Relaxed structures: Sb4Se3Te3

Sheets with different numbers of (001) layers were taken from layered Sb4Se3Te3, stacked as in the bulk. Indices refer to the conventional cell of the ordered crystal (P1). On the hexagonal axes of the simpler crystal in which Se and Te aren't told apart, (001) is of the type {0001}. Each sheet stands free in vacuum, and its atoms and in-plane lattice relaxed.

Sb4Se3Te3 (Pm), relaxed in PBE+D3(BJ) (VASP):
{"group": "Pm", "cell": {"a": 7.173, "b": 4.147, "c": 9.953, "beta": 103.65}, "sites": [["Sb", "1a", 0.3948, 0, 0.2057], ["Sb", "1a", 0.607, 0, 0.7988], ["Sb", "1b", 0.096, 0.5, 0.8138], ["Sb", "1b", 0.9081, 0.5, 0.1994], ["Se", "1a", 0.0052, 0, 0.0114], ["Se", "1a", 0.7854, 0, 0.3523], ["Se", "1b", 0.2851, 0.5, 0.3654], ["Te", "1a", 0.2075, 0, 0.6324], ["Te", "1b", 0.502, 0.5, 0.0061], ["Te", "1b", 0.709, 0.5, 0.6148]]}

A sheet of Sb4Se3Te3 (Pm), 1 layer, relaxed in PBE+D3(BJ) (VASP):
10
Lattice="7.1245 0.0031 0 -0.0019 4.119 0 0 0 20.2637" pbc="T T F"
Se 1.184 2.06 6.487
Se 4.771 0.002 6.607
Sb 2.342 0.001 8.013
Sb 6.005 2.062 8.073
Se 0.005 0 9.955
Te 3.564 2.061 10
Sb 1.11 2.06 11.832
Sb 4.794 0.002 11.983
Te 2.337 0.001 13.603
Te 5.943 2.062 13.79

A sheet of Sb4Se3Te3 (Pm), 2 layers, relaxed in PBE+D3(BJ) (VASP):
20
Lattice="7.1433 0.0033 0 -0.0018 4.1299 0 0 0 29.9747" pbc="T T F"
Se 1.179 2.057 6.482
Se 4.773 4.124 6.598
Sb 2.333 4.123 8.003
Sb 6.01 2.06 8.054
Se 7.14 4.125 9.932
Te 3.568 2.058 9.981
Sb 1.106 2.057 11.798
Sb 4.792 4.124 11.968
Te 2.325 4.122 13.581
Te 5.958 2.059 13.764
Se 3.521 2.056 16.212
Se 7.119 4.123 16.34
Sb 1.215 2.055 17.823
Sb 4.68 4.121 17.755
Te 5.908 2.057 19.724
Se 2.339 4.12 19.685
Sb 3.455 2.055 21.564
Sb 0.005 4.119 21.704
Te 4.684 4.121 23.323
Te 1.152 2.054 23.506
